Relaxed structures: LaSb

In LaSb, a fraction x of the Sb atoms was replaced by As. Every composition used one cell of 8 atoms with 4 of these sites, and the atoms and the lattice relaxed.

LaSb (Fm-3m), relaxed in LDA (Quantum ESPRESSO):
{"group": "Fm-3m", "cell": {"a": 6.4}, "sites": [["La", "4a", 0, 0, 0], ["Sb", "4b", 0, 0, 0.5]]}

La4Sb3As (Pm-3m), relaxed in LDA (Quantum ESPRESSO):
{"group": "Pm-3m", "cell": {"a": 6.324}, "sites": [["As", "1b", 0.5, 0.5, 0.5], ["La", "1a", 0, 0, 0], ["La", "3c", 0, 0.5, 0.5], ["Sb", "3d", 0, 0, 0.5]]}

La2SbAs (P4/mmm), relaxed in LDA (Quantum ESPRESSO):
{"group": "P4/mmm", "cell": {"a": 4.413, "c": 6.247}, "sites": [["As", "1b", 0, 0, 0.5], ["La", "1a", 0, 0, 0], ["La", "1d", 0.5, 0.5, 0.5], ["Sb", "1c", 0.5, 0.5, 0]]}

La4SbAs3 (Pm-3m), relaxed in PBEsol (VASP):
{"group": "Pm-3m", "cell": {"a": 6.202}, "sites": [["As", "3c", 0, 0.5, 0.5], ["La", "1b", 0.5, 0.5, 0.5], ["La", "3d", 0, 0, 0.5], ["Sb", "1a", 0, 0, 0]]}

La4SbAs3 (Pm-3m), relaxed in LDA (Quantum ESPRESSO):
{"group": "Pm-3m", "cell": {"a": 6.158}, "sites": [["As", "3c", 0, 0.5, 0.5], ["La", "1b", 0.5, 0.5, 0.5], ["La", "3d", 0, 0, 0.5], ["Sb", "1a", 0, 0, 0]]}

LaAs (Fm-3m), relaxed in LDA (Quantum ESPRESSO):
{"group": "Fm-3m", "cell": {"a": 6.067}, "sites": [["As", "4b", 0, 0, 0.5], ["La", "4a", 0, 0, 0]]}
